Trigonal CuSbTeSe from first principles

This crystal was derived from AuBiSSe (R3m; itself made from PbS by substitution) by replacing S by Te, then replacing Bi by Sb, then replacing Au by Cu.

How was it computed?
Structure relaxed by r2SCAN in the program VASP. Also run on that structure: LAK (VASP). Relaxed separately: PBEsol (Quantum ESPRESSO).

Computing times, on virtual CPUs of a shared server
Method | k-points | One run
r2SCAN (VASP) | 11×11×11 | not given
r2SCAN (GPAW) | 11×11×11 | 17 min on 8 CPUs
PBEsol (Quantum ESPRESSO) | 11×11×11 | not given
LAK (VASP) | 11×11×11 | not given
One run is the wall time to compute the 4-atom cell from scratch, at fixed geometry with those k-points, plus any analysis of its bands, orbitals and charges, which differs between methods.

An atom moved by 1.1 Å as the cell relaxed, so its bonds may not be those that it was built with. Spin-orbit coupling is left out of the properties listed below, though the crystal holds Te.

Where are the atoms?
The crystal is trigonal (R3m). Its primitive cell in extended XYZ format, in Å:
4
Lattice="-4.1326 0 0 2.0663 -3.579 0 2.0663 1.193 7.201" pbc="T T T"
Te 0 0 5.719
Se 0 -2.386 2.422
Cu -2.066 -1.193 2.367
Sb 0 0 0.293

Cu has 3 Sb at 3.16 and 3 Se at 2.39 Å.

What does the calculation predict?
Property | r2SCAN | PBEsol | LAK
Band gap (eV) | 0.23 | n/a | 0.39
Formation energy (eV/atom) | −0.099 | −0.064 | n/a
Volume per atom (Å³) | 26.63 | 24.75 | n/a

The r2SCAN gap is so narrow that the bands may be crossed or inverted. The machine-learned potential PET-OMAD-S has no result, as it relaxes the crystal to another structure.